Relaxed structures: NbPt2S4Se2

Hydrostatic pressure was applied to NbPt2S4Se2. The atoms and the lattice relaxed at each pressure.

NbPt2S4Se2 (C2/m), unstable to distortion according to a learned potential, relaxed in r2SCAN+D3(BJ) (VASP):
{"group": "C2/m", "cell": {"a": 18.157, "b": 3.565, "c": 5.65, "beta": 91.39}, "sites": [["Nb", "2b", 0, 0.5, 0], ["Pt", "4i", 0.1676, 0, 0.0105], ["S", "4i", 0.1147, 0.5, 0.7751], ["S", "4i", 0.226, 0.5, 0.2239], ["Se", "4i", 0.0575, 0, 0.2852]]}

NbPt2S4Se2 (C2/m), unstable to distortion according to a learned potential, relaxed in rev-vdW-DF2 (VASP):
{"group": "C2/m", "cell": {"a": 18.171, "b": 3.579, "c": 5.597, "beta": 91.5}, "sites": [["Nb", "2b", 0, 0.5, 0], ["Pt", "4i", 0.167, 0, 0.0107], ["S", "4i", 0.1142, 0.5, 0.7699], ["S", "4i", 0.226, 0.5, 0.2282], ["Se", "4i", 0.0569, 0, 0.2921]]}

NbPt2S4Se2 (C2/m), at 1.5 GPa, relaxed in r2SCAN+D3(BJ) (VASP):
{"group": "C2/m", "cell": {"a": 18.068, "b": 3.552, "c": 5.493, "beta": 91.51}, "sites": [["Nb", "2b", 0, 0.5, 0], ["Pt", "4i", 0.1675, 0, 0.011], ["S", "4i", 0.1147, 0.5, 0.7683], ["S", "4i", 0.2261, 0.5, 0.2312], ["Se", "4i", 0.0576, 0, 0.2929]]}

NbPt2S4Se2 (C2/m), at 1.5 GPa, relaxed in rev-vdW-DF2 (VASP):
{"group": "C2/m", "cell": {"a": 18.079, "b": 3.566, "c": 5.448, "beta": 91.63}, "sites": [["Nb", "2b", 0, 0.5, 0], ["Pt", "4i", 0.1669, 0, 0.0111], ["S", "4i", 0.1142, 0.5, 0.7627], ["S", "4i", 0.2262, 0.5, 0.2356], ["Se", "4i", 0.057, 0, 0.2996]]}

NbPt2S4Se2 (C2/m), at 3 GPa, relaxed in r2SCAN+D3(BJ) (VASP):
{"group": "C2/m", "cell": {"a": 17.99, "b": 3.541, "c": 5.384, "beta": 91.58}, "sites": [["Nb", "2b", 0, 0.5, 0], ["Pt", "4i", 0.1674, 0, 0.0114], ["S", "4i", 0.1148, 0.5, 0.7631], ["S", "4i", 0.2262, 0.5, 0.2367], ["Se", "4i", 0.0576, 0, 0.2984]]}

NbPt2S4Se2 (C2/m), at 3 GPa, relaxed in rev-vdW-DF2 (VASP):
{"group": "C2/m", "cell": {"a": 17.991, "b": 3.553, "c": 5.347, "beta": 91.73}, "sites": [["Nb", "2b", 0, 0.5, 0], ["Pt", "4i", 0.1668, 0, 0.0112], ["S", "4i", 0.1142, 0.5, 0.7574], ["S", "4i", 0.2263, 0.5, 0.2411], ["Se", "4i", 0.0572, 0, 0.3048]]}

NbPt2S4Se2 (C2/m), at 4.5 GPa, relaxed in r2SCAN+D3(BJ) (VASP):
{"group": "C2/m", "cell": {"a": 17.914, "b": 3.529, "c": 5.3, "beta": 91.63}, "sites": [["Nb", "2b", 0, 0.5, 0], ["Pt", "4i", 0.1673, 0, 0.0115], ["S", "4i", 0.1148, 0.5, 0.7589], ["S", "4i", 0.2262, 0.5, 0.2412], ["Se", "4i", 0.0576, 0, 0.3027]]}

NbPt2S4Se2 (C2/m), at 4.5 GPa, relaxed in rev-vdW-DF2 (VASP):
{"group": "C2/m", "cell": {"a": 17.905, "b": 3.541, "c": 5.272, "beta": 91.8}, "sites": [["Nb", "2b", 0, 0.5, 0], ["Pt", "4i", 0.1666, 0, 0.0112], ["S", "4i", 0.1143, 0.5, 0.753], ["S", "4i", 0.2263, 0.5, 0.2455], ["Se", "4i", 0.0572, 0, 0.3087]]}

NbPt2S4Se2 (C2/m), at 6 GPa, relaxed in r2SCAN+D3(BJ) (VASP):
{"group": "C2/m", "cell": {"a": 17.842, "b": 3.519, "c": 5.233, "beta": 91.68}, "sites": [["Nb", "2b", 0, 0.5, 0], ["Pt", "4i", 0.1672, 0, 0.0116], ["S", "4i", 0.1148, 0.5, 0.7552], ["S", "4i", 0.2263, 0.5, 0.245], ["Se", "4i", 0.0577, 0, 0.3063]]}

NbPt2S4Se2 (C2/m), at 6 GPa, relaxed in rev-vdW-DF2 (VASP):
{"group": "C2/m", "cell": {"a": 17.821, "b": 3.529, "c": 5.212, "beta": 91.87}, "sites": [["Nb", "2b", 0, 0.5, 0], ["Pt", "4i", 0.1665, 0, 0.0112], ["S", "4i", 0.1143, 0.5, 0.7492], ["S", "4i", 0.2263, 0.5, 0.2493], ["Se", "4i", 0.0573, 0, 0.312]]}
